Relaxed structures: Ca2Pt4SnSi3

One point defect at a time was put into Ca2Pt4SnSi3: Si vacancy (4-fold site); Si vacancy (5-fold site); Ca vacancy. The perfect cell has 30 atoms. Its lattice was held, and the atoms relaxed.

Ca2Pt4SnSi3 (P-4m2), relaxed in r2SCAN (VASP):
{"group": "P-4m2", "cell": {"a": 4.281, "c": 10.134}, "sites": [["Ca", "2g", 0, 0.5, 0.757], ["Pt", "1a", 0, 0, 0], ["Pt", "1b", 0.5, 0.5, 0], ["Pt", "2g", 0, 0.5, 0.3539], ["Si", "1d", 0, 0, 0.5], ["Si", "2g", 0, 0.5, 0.1213], ["Sn", "1c", 0.5, 0.5, 0.5]]}

Ca2Pt4SnSi3 (P-4m2), relaxed in PBEsol (VASP):
{"group": "P-4m2", "cell": {"a": 4.243, "c": 10.158}, "sites": [["Ca", "2g", 0, 0.5, 0.7571], ["Pt", "1a", 0, 0, 0], ["Pt", "1b", 0.5, 0.5, 0], ["Pt", "2g", 0, 0.5, 0.3535], ["Si", "1d", 0, 0, 0.5], ["Si", "2g", 0, 0.5, 0.1224], ["Sn", "1c", 0.5, 0.5, 0.5]]}

A neutral Si vacancy (4-fold site) in Ca2Pt4SnSi3 (P-4m2), 30-atom cell, relaxed in r2SCAN (VASP):
29
Lattice="4.2812 4.2812 0 -8.5625 4.2812 0 0 0 10.1337" pbc="T T T"
Si -6.529 4.151 1.025
Si -2.108 4.219 1.299
Si 2.097 4.294 1.266
Ca -4.249 6.508 2.386
Ca -0.006 2.024 2.513
Ca -0.002 6.406 2.479
Pt -6.137 4.312 3.344
Pt 1.853 4.19 3.564
Pt -2.203 4.322 3.678
Sn -2.032 2.028 5.061
Si -4.264 4.26 5.061
Si -0.122 4.4 5.061
Sn -6.337 6.333 5.061
Sn -2.354 6.632 5.061
Pt -4.325 2.2 6.444
Pt 0.087 2.425 6.559
Pt -4.315 6.133 6.778
Ca -2.128 4.28 7.644
Ca 2.254 4.283 7.61
Ca -6.512 4.246 7.736
Si 0.059 6.386 8.824
Si -0.017 2.18 8.857
Si -4.154 6.526 9.097
Pt -0.181 0.177 10.128
Pt -2.217 2.213 10.128
Pt 0.089 4.189 10.128
Pt -4.311 4.307 10.128
Pt -1.934 6.212 10.128
Pt -6.388 6.384 10.128

A neutral Si vacancy (4-fold site) in Ca2Pt4SnSi3 (P-4m2), 30-atom cell, relaxed in PBEsol (VASP):
29
Lattice="4.2429 4.2429 0 -8.4857 4.2429 0 0 0 10.1577" pbc="T T T"
Si -6.47 4.105 1.023
Si -2.082 4.176 1.327
Si 2.075 4.262 1.282
Ca -4.207 6.449 2.374
Ca -0.008 2.006 2.511
Ca -0.003 6.346 2.492
Pt -6.071 4.285 3.335
Pt 1.842 4.144 3.575
Pt -2.186 4.295 3.701
Sn -2.007 2.003 5.073
Si -4.229 4.225 5.073
Si -0.119 4.358 5.073
Sn -6.274 6.271 5.073
Sn -2.368 6.607 5.073
Pt -4.299 2.183 6.445
Pt 0.095 2.398 6.572
Pt -4.288 6.068 6.811
Ca 2.234 4.247 7.636
Ca -2.107 4.242 7.654
Ca -6.453 4.203 7.772
Si 0.063 6.321 8.819
Si -0.023 2.165 8.865
Si -4.109 6.466 9.124
Pt -0.181 0.178 10.152
Pt -2.197 2.193 10.152
Pt 0.086 4.154 10.152
Pt -4.258 4.255 10.152
Pt -1.909 6.148 10.152
Pt -6.337 6.333 10.152

A neutral Si vacancy (5-fold site) in Ca2Pt4SnSi3 (P-4m2), 30-atom cell, relaxed in r2SCAN (VASP):
29
Lattice="4.2812 4.2812 0 -8.5625 4.2812 0 0 0 10.1337" pbc="T T T"
Pt -0.027 0.067 0.026
Pt -2.134 2.138 0.029
Pt 2.134 2.143 0.029
Pt 0.027 4.214 0.026
Pt -4.281 4.281 0.018
Pt -2.141 6.422 0.039
Si -6.451 4.302 1.208
Si -2.112 4.26 1.208
Si 2.141 4.281 1.193
Ca -4.271 6.445 2.396
Ca -0.01 6.399 2.396
Ca 0 2.141 2.488
Pt 2.141 4.281 3.532
Pt -6.393 4.259 3.568
Pt -2.169 4.304 3.568
Sn -2.312 2.131 5.035
Si -0.02 4.327 5.031
Sn -6.25 6.432 5.035
Si -4.261 8.517 5.031
Si -4.281 4.281 5.101
Sn -2.141 6.422 5.114
Pt 0 2.141 6.125
Pt -4.24 6.402 6.695
Pt -0.042 6.441 6.695
Ca -2.076 4.208 7.704
Ca 2.141 4.281 7.677
Ca -6.487 4.355 7.704
Si 0.019 6.369 9.02
Si -4.3 6.474 9.02

A neutral Si vacancy (5-fold site) in Ca2Pt4SnSi3 (P-4m2), 30-atom cell, relaxed in PBEsol (VASP):
29
Lattice="4.2429 4.2429 0 -8.4857 4.2429 0 0 0 10.1577" pbc="T T T"
Pt -0.026 0.088 0.006
Pt -2.087 2.116 0.01
Pt 2.087 2.127 0.01
Pt -4.243 4.243 0.021
Pt 0.026 4.155 0.006
Pt -2.121 6.364 0.039
Si -2.092 4.221 1.223
Si 2.121 4.243 1.21
Si -6.394 4.265 1.223
Ca -0.001 6.339 2.396
Ca -4.242 6.39 2.396
Ca 0 2.121 2.484
Pt 2.121 4.243 3.544
Pt -6.343 4.226 3.577
Pt -2.143 4.26 3.577
Si -0.018 4.271 5.045
Si -4.224 8.458 5.045
Sn -2.269 2.112 5.053
Si -4.243 4.243 5.108
Sn -6.216 6.374 5.053
Sn -2.121 6.364 5.118
Pt 0 2.121 6.223
Pt -4.204 6.351 6.701
Pt -0.038 6.378 6.701
Ca -2.069 4.18 7.725
Ca 2.121 4.243 7.7
Ca -6.417 4.306 7.725
Si 0.024 6.309 9.029
Si -4.267 6.419 9.029

A neutral Ca vacancy in Ca2Pt4SnSi3 (P-4m2), 30-atom cell, relaxed in r2SCAN (VASP):
29
Lattice="4.2812 4.2812 0 -8.5625 4.2812 0 0 0 10.1337" pbc="T T T"
Pt -0.013 0.011 0.033
Pt -2.115 2.124 0.026
Pt 2.115 2.157 0.026
Pt 0.013 4.27 0.033
Si -6.432 4.289 1.213
Si -2.131 4.273 1.213
Si 2.141 4.281 1.259
Ca -4.279 2.151 2.466
Ca -4.283 6.411 2.466
Pt -6.417 4.226 3.564
Pt -2.145 4.336 3.564
Pt 2.141 4.281 3.604
Sn 2.093 2.105 4.998
Sn -2.093 2.177 4.998
Si 0.011 4.299 5.038
Si -4.293 8.544 5.038
Si -4.281 4.281 5.076
Sn -2.141 6.422 5.123
Pt 0 2.141 6.55
Pt -4.237 2.157 6.558
Pt -4.325 6.406 6.558
Ca 2.141 4.281 7.643
Ca -6.439 4.287 7.686
Ca -2.124 4.276 7.686
Si 0 2.141 8.909
Si -4.315 6.443 8.925
Si 0.034 6.4 8.925
Pt -4.281 4.281 10.128
Pt -2.141 6.422 10.105

A neutral Ca vacancy in Ca2Pt4SnSi3 (P-4m2), 30-atom cell, relaxed in PBEsol (VASP):
29
Lattice="4.2429 4.2429 0 -8.4857 4.2429 0 0 0 10.1577" pbc="T T T"
Pt -0.015 0.012 0.025
Pt -2.101 2.107 0.022
Pt 2.101 2.136 0.022
Pt 0.015 4.231 0.025
Si -2.108 4.233 1.233
Si -6.378 4.252 1.233
Si 2.121 4.243 1.276
Ca -4.241 2.132 2.468
Ca -4.245 6.354 2.468
Pt -6.359 4.182 3.576
Pt 2.121 4.243 3.616
Pt -2.127 4.304 3.576
Sn 2.079 2.083 5.009
Sn -2.079 2.16 5.009
Si -4.243 4.243 5.084
Si 0.012 4.264 5.051
Sn -2.121 6.364 5.145
Si -4.255 8.465 5.051
Pt -4.195 2.14 6.575
Pt 0 2.121 6.559
Pt -4.29 6.346 6.575
Ca -6.381 4.247 7.707
Ca -2.104 4.239 7.707
Ca 2.121 4.243 7.662
Si 0 2.121 8.914
Si 0.029 6.345 8.933
Si -4.272 6.384 8.933
Pt -2.121 6.364 10.133
Pt -4.243 4.243 10.152
